Computed properties of MgCd2CuO4 (R3m)

This crystal was built from MgCd2ZnO4 (R3m; itself made from ZnO by substitution) by replacing Zn by Cu.

PBEsol: plane-wave DFT (VASP), gave the structure
CHGNet 0.3.0: machine-learned potential, relaxed for itself

Computing times, on virtual CPUs of a shared server
Method | k-points | Work | Runs | Total CPU time
PBEsol (VASP) | 13×13×13 | 4 cells of 8 atoms, relaxed | 40 | 7.8 h
CHGNet 0.3.0 | n/a | 4 cells of 8 atoms, relaxed, with phonons and elastic constants | 276 | 4.1 min
This crystal was computed as one of a series. A total includes any relaxation, mostly from another method's geometry, and further runs for band edges, spin states, other properties or references, whose cells and meshes can differ.

PBEsol often misses the gap of magnetic compounds like this one. The density of states is a broadened average over interpolated bands, and can be 20% or more from the value at the Fermi level itself. The spins were started parallel, and another order may lie lower.

The crystal is trigonal (R3m). Its primitive cell in POSCAR format:
MgCd2CuO4
1.0
-1.6823 2.9138 0
3.3645 0 0
-1.6823 -0.9713 -11.2148
O Mg Cu Cd
4 1 1 2
Direct
0.6817 0.3634 0.0451
0.4424 0.8847 0.3271
0.184 0.368 0.552
0.9437 0.8873 0.831
0.5004 0.0007 0.5011
0.0014 0.0028 0.0042
0.7473 0.4945 0.2418
0.2492 0.4985 0.7477

At 0 K, CHGNet 0.3.0 finds it unstable, with imaginary vibration in a supercell of 32 atoms (down to 30i cm⁻¹).

Property | PBEsol | CHGNet 0.3.0
Formation energy (eV/atom) | −1.224 | n/a
Spin moment per atom (μB) | 0.07 | n/a
Volume per atom (Å³) | 13.74 | 14.53
Bulk modulus (GPa) | n/a | 93
Density of states at E_F (states/eV per atom) | 0.44 | n/a

It has no band gap in PBEsol, and the states at the Fermi level are mainly Cu d and O p.